Relaxed structures: TiCu2Ge

One point defect at a time was put into TiCu2Ge: Cu vacancy; C interstitial; B interstitial. The perfect cell has 32 atoms. Its lattice was held, and the atoms relaxed.

TiCu2Ge (P4/mmm), relaxed in r2SCAN+D3(BJ)-ATM:
{"group": "P4/mmm", "cell": {"a": 3.674, "c": 3.981}, "sites": [["Cu", "2e", 0, 0.5, 0.5], ["Ge", "1c", 0.5, 0.5, 0], ["Ti", "1a", 0, 0, 0]]}

A neutral Cu vacancy in TiCu2Ge (P4/mmm), 32-atom cell, relaxed in r2SCAN:
{"group": "Fmmm", "cell": {"a": 8.004, "b": 14.745, "c": 14.745}, "sites": [["Cu", "4a", 0, 0, 0], ["Cu", "8c", 0, 0.25, 0.25], ["Cu", "8h", 0, 0.2464, 0.5], ["Cu", "8i", 0, 0, 0.2456], ["Cu", "16m", 0, 0.1253, 0.3712], ["Cu", "16m", 0, 0.1255, 0.1219], ["Ge", "16j", 0.25, 0.25, 0.1238], ["Ge", "16n", 0.2444, 0, 0.3742], ["Ti", "16k", 0.25, 0.1257, 0.25], ["Ti", "16o", 0.2441, 0.1223, 0.5]]}

A neutral Cu vacancy in TiCu2Ge (P4/mmm), 32-atom cell, relaxed in PBEsol:
{"group": "Fmmm", "cell": {"a": 7.891, "b": 14.709, "c": 14.709}, "sites": [["Cu", "4a", 0, 0, 0], ["Cu", "8c", 0, 0.25, 0.25], ["Cu", "8h", 0, 0.2475, 0.5], ["Cu", "8i", 0, 0, 0.2453], ["Cu", "16m", 0, 0.1252, 0.3717], ["Cu", "16m", 0, 0.1254, 0.1222], ["Ge", "16j", 0.25, 0.25, 0.1237], ["Ge", "16n", 0.2436, 0, 0.3743], ["Ti", "16k", 0.25, 0.1258, 0.25], ["Ti", "16o", 0.244, 0.1221, 0.5]]}

A neutral Cu vacancy in TiCu2Ge (P4/mmm), 32-atom cell, relaxed in r2SCAN+D3(BJ)-ATM:
{"group": "Fmmm", "cell": {"a": 7.961, "b": 14.696, "c": 14.696}, "sites": [["Cu", "4a", 0, 0, 0], ["Cu", "8c", 0, 0.25, 0.25], ["Cu", "8h", 0, 0.2467, 0.5], ["Cu", "8i", 0, 0, 0.2455], ["Cu", "16m", 0, 0.1252, 0.3715], ["Cu", "16m", 0, 0.1255, 0.122], ["Ge", "16j", 0.25, 0.25, 0.1237], ["Ge", "16n", 0.2441, 0, 0.3742], ["Ti", "16k", 0.25, 0.1258, 0.25], ["Ti", "16o", 0.2438, 0.1221, 0.5]]}

A neutral C interstitial in TiCu2Ge (P4/mmm), 32-atom cell, relaxed in r2SCAN:
{"group": "I4/mmm", "cell": {"a": 10.427, "c": 8.004}, "sites": [["C", "2a", 0, 0, 0], ["Cu", "8h", 0.1269, 0.1269, 0.5], ["Cu", "8h", 0.1339, 0.1339, 0], ["Cu", "16l", 0.1234, 0.376, 0], ["Ge", "16n", 0, 0.2517, 0.2584], ["Ti", "4d", 0, 0.5, 0.25], ["Ti", "4e", 0, 0, 0.2477], ["Ti", "8f", 0.25, 0.25, 0.25]]}

A neutral C interstitial in TiCu2Ge (P4/mmm), 32-atom cell, relaxed in PBEsol:
{"group": "I4/mmm", "cell": {"a": 10.401, "c": 7.891}, "sites": [["C", "2a", 0, 0, 0], ["Cu", "8h", 0.1273, 0.1273, 0.5], ["Cu", "8h", 0.1329, 0.1329, 0], ["Cu", "16l", 0.1233, 0.3756, 0], ["Ge", "16n", 0, 0.2516, 0.2579], ["Ti", "4d", 0, 0.5, 0.25], ["Ti", "4e", 0, 0, 0.2507], ["Ti", "8f", 0.25, 0.25, 0.25]]}

A neutral C interstitial in TiCu2Ge (P4/mmm), 32-atom cell, relaxed in r2SCAN+D3(BJ)-ATM:
{"group": "I4/mmm", "cell": {"a": 10.392, "c": 7.961}, "sites": [["C", "2a", 0, 0, 0], ["Cu", "8h", 0.1269, 0.1269, 0.5], ["Cu", "8h", 0.1339, 0.1339, 0], ["Cu", "16l", 0.1234, 0.376, 0], ["Ge", "16n", 0, 0.2517, 0.2582], ["Ti", "4d", 0, 0.5, 0.25], ["Ti", "4e", 0, 0, 0.2484], ["Ti", "8f", 0.25, 0.25, 0.25]]}

A neutral B interstitial in TiCu2Ge (P4/mmm), 32-atom cell, relaxed in r2SCAN:
{"group": "Fmm2", "cell": {"a": 8.004, "b": 14.745, "c": 14.745}, "sites": [["B", "4a", 0, 0, 0.6692], ["Cu", "4a", 0, 0, 0.1305], ["Cu", "4a", 0, 0, 0.373], ["Cu", "4a", 0, 0, 0.5347], ["Cu", "4a", 0, 0, 0.8753], ["Cu", "8c", 0, 0.1198, 0.7549], ["Cu", "8c", 0, 0.1241, 0.2499], ["Cu", "8c", 0, 0.1305, 0.0049], ["Cu", "8c", 0, 0.1562, 0.4931], ["Cu", "8c", 0, 0.2415, 0.1328], ["Cu", "8c", 0, 0.2431, 0.8641], ["Ge", "8b", 0.25, 0.25, 0.0074], ["Ge", "8b", 0.25, 0.25, 0.2488], ["Ge", "8d", 0.2072, 0, 0.9986], ["Ge", "8d", 0.2406, 0, 0.2567], ["Ti", "16e", 0.2237, 0.1151, 0.6261], ["Ti", "16e", 0.2467, 0.1271, 0.3789]]}

A neutral B interstitial in TiCu2Ge (P4/mmm), 32-atom cell, relaxed in PBEsol:
{"group": "Fmm2", "cell": {"a": 7.891, "b": 14.709, "c": 14.709}, "sites": [["B", "4a", 0, 0, 0.8299], ["Cu", "4a", 0, 0, 0.1263], ["Cu", "4a", 0, 0, 0.3693], ["Cu", "4a", 0, 0, 0.6263], ["Cu", "4a", 0, 0, 0.9643], ["Cu", "8c", 0, 0.1208, 0.7454], ["Cu", "8c", 0, 0.1245, 0.2501], ["Cu", "8c", 0, 0.1308, 0.4951], ["Cu", "8c", 0, 0.1551, 0.0068], ["Cu", "8c", 0, 0.2422, 0.3675], ["Cu", "8c", 0, 0.2435, 0.6352], ["Ge", "8b", 0.25, 0.25, 0.2515], ["Ge", "8b", 0.25, 0.25, 0.4924], ["Ge", "8d", 0.2059, 0, 0.5018], ["Ge", "8d", 0.2391, 0, 0.2432], ["Ti", "16e", 0.2241, 0.1146, 0.8741], ["Ti", "16e", 0.2469, 0.1271, 0.1212]]}

A neutral B interstitial in TiCu2Ge (P4/mmm), 32-atom cell, relaxed in r2SCAN+D3(BJ)-ATM:
{"group": "Fmm2", "cell": {"a": 7.961, "b": 14.696, "c": 14.696}, "sites": [["B", "4a", 0, 0, 0.8305], ["Cu", "4a", 0, 0, 0.1269], ["Cu", "4a", 0, 0, 0.3694], ["Cu", "4a", 0, 0, 0.6251], ["Cu", "4a", 0, 0, 0.9652], ["Cu", "8c", 0, 0.1202, 0.7451], ["Cu", "8c", 0, 0.1241, 0.2501], ["Cu", "8c", 0, 0.1306, 0.4951], ["Cu", "8c", 0, 0.156, 0.0068], ["Cu", "8c", 0, 0.2416, 0.3672], ["Cu", "8c", 0, 0.2433, 0.6357], ["Ge", "8b", 0.25, 0.25, 0.2513], ["Ge", "8b", 0.25, 0.25, 0.4926], ["Ge", "8d", 0.207, 0, 0.5015], ["Ge", "8d", 0.2405, 0, 0.2433], ["Ti", "16e", 0.2239, 0.1151, 0.874], ["Ti", "16e", 0.2467, 0.1271, 0.1211]]}
